Relaxed structures: Hg5SeTe4

Shear strain was applied to Hg5SeTe4 between [001] and [110]. The strain is the decrease of the right angle between them, in hundredths of a radian. Indices refer to the conventional cell of the ordered crystal (I-4m2). On the cubic axes of the simpler crystal in which Se and Te aren't told apart, [001] is of the type <100> and [110] is of the type <100>. Only the atoms relaxed in the strained cells.

Hg5SeTe4 (I-4m2), relaxed in LDA (CP2K):
{"group": "I-4m2", "cell": {"a": 4.538, "c": 31.777}, "sites": [["Hg", "2b", 0, 0, 0.5], ["Hg", "4e", 0, 0, 0.1031], ["Hg", "4e", 0, 0, 0.2944], ["Se", "2c", 0, 0.5, 0.25], ["Te", "4f", 0, 0.5, 0.0515], ["Te", "4f", 0, 0.5, 0.6544]]}

Hg5SeTe4 (I-4m2), +1.8% shear strain between [001] and [110], relaxed in r2SCAN (VASP):
{"group": "C2", "cell": {"a": 6.522, "b": 6.522, "c": 16.424, "beta": 100.42}, "sites": [["Hg", "2a", 0, 0.498, 0], ["Hg", "4c", 0.1016, 0.999, 0.2058], ["Hg", "4c", 0.2079, 0.497, 0.4102], ["Se", "2b", 0, 0.7496, 0.5], ["Te", "4c", 0.0962, 0.2534, 0.6916], ["Te", "4c", 0.1987, 0.7519, 0.8971]]}

Hg5SeTe4 (I-4m2), +1.8% shear strain between [001] and [110], relaxed in PBEsol (Quantum ESPRESSO):
{"group": "C2", "cell": {"a": 6.472, "b": 6.471, "c": 16.292, "beta": 100.42}, "sites": [["Hg", "2a", 0, 0.498, 0], ["Hg", "4c", 0.102, 0.9986, 0.2059], ["Hg", "4c", 0.2078, 0.4973, 0.4108], ["Se", "2b", 0, 0.75, 0.5], ["Te", "4c", 0.0958, 0.2532, 0.6915], ["Te", "4c", 0.1987, 0.752, 0.8971]]}

Hg5SeTe4 (I-4m2), +1.8% shear strain between [001] and [110], relaxed in LDA (CP2K):
{"group": "C2", "cell": {"a": 6.418, "b": 6.418, "c": 16.153, "beta": 100.43}, "sites": [["Hg", "2a", 0, 0.4978, 0], ["Hg", "4c", 0.1016, 0.999, 0.2061], ["Hg", "4c", 0.2082, 0.497, 0.4111], ["Se", "2b", 0, 0.7494, 0.5], ["Te", "4c", 0.0961, 0.2535, 0.6913], ["Te", "4c", 0.1986, 0.7519, 0.897]]}

Hg5SeTe4 (I-4m2), +3.6% shear strain between [001] and [110], relaxed in r2SCAN (VASP):
{"group": "C2", "cell": {"a": 6.523, "b": 6.522, "c": 16.368, "beta": 99.42}, "sites": [["Hg", "2a", 0, 0.4956, 0], ["Hg", "4c", 0.0997, 0.9984, 0.2059], ["Hg", "4c", 0.2112, 0.4935, 0.4102], ["Se", "2b", 0, 0.7488, 0.5], ["Te", "4c", 0.0968, 0.2571, 0.6915], ["Te", "4c", 0.1987, 0.7537, 0.8971]]}

Hg5SeTe4 (I-4m2), +3.6% shear strain between [001] and [110], relaxed in PBEsol (Quantum ESPRESSO):
{"group": "C2", "cell": {"a": 6.472, "b": 6.471, "c": 16.237, "beta": 99.43}, "sites": [["Hg", "2a", 0, 0.4959, 0], ["Hg", "4c", 0.1005, 0.9977, 0.2059], ["Hg", "4c", 0.2107, 0.494, 0.4108], ["Se", "2b", 0, 0.7493, 0.5], ["Te", "4c", 0.0964, 0.2568, 0.6915], ["Te", "4c", 0.1988, 0.7539, 0.8971]]}

Hg5SeTe4 (I-4m2), +3.6% shear strain between [001] and [110], relaxed in LDA (CP2K):
{"group": "C2", "cell": {"a": 6.419, "b": 6.418, "c": 16.098, "beta": 99.43}, "sites": [["Hg", "2a", 0, 0.4956, 0], ["Hg", "4c", 0.1002, 0.9981, 0.2062], ["Hg", "4c", 0.211, 0.4939, 0.4111], ["Se", "2b", 0, 0.7487, 0.5], ["Te", "4c", 0.0965, 0.257, 0.6912], ["Te", "4c", 0.1986, 0.7538, 0.897]]}

Hg5SeTe4 (I-4m2), +5.4% shear strain between [001] and [110], relaxed in r2SCAN (VASP):
{"group": "C2", "cell": {"a": 6.524, "b": 6.522, "c": 16.313, "beta": 98.42}, "sites": [["Hg", "2a", 0, 0.4926, 0], ["Hg", "4c", 0.0973, 0.9989, 0.206], ["Hg", "4c", 0.2151, 0.4896, 0.4101], ["Se", "2b", 0, 0.7473, 0.5], ["Te", "4c", 0.0979, 0.2612, 0.6914], ["Te", "4c", 0.1984, 0.7554, 0.8971]]}

Hg5SeTe4 (I-4m2), +5.4% shear strain between [001] and [110], relaxed in PBEsol (Quantum ESPRESSO):
{"group": "C2", "cell": {"a": 6.474, "b": 6.471, "c": 16.182, "beta": 98.43}, "sites": [["Hg", "2a", 0, 0.493, 0], ["Hg", "4c", 0.0986, 0.998, 0.206], ["Hg", "4c", 0.2138, 0.4901, 0.4108], ["Se", "2b", 0, 0.748, 0.5], ["Te", "4c", 0.0976, 0.2606, 0.6913], ["Te", "4c", 0.1984, 0.7558, 0.8971]]}

Hg5SeTe4 (I-4m2), +5.4% shear strain between [001] and [110], relaxed in LDA (CP2K):
{"group": "C2", "cell": {"a": 6.421, "b": 6.418, "c": 16.045, "beta": 98.43}, "sites": [["Hg", "2a", 0, 0.4933, 0], ["Hg", "4c", 0.0988, 0.9975, 0.2062], ["Hg", "4c", 0.2138, 0.4907, 0.4111], ["Se", "2b", 0, 0.7478, 0.5], ["Te", "4c", 0.0971, 0.2606, 0.6911], ["Te", "4c", 0.1986, 0.7557, 0.897]]}
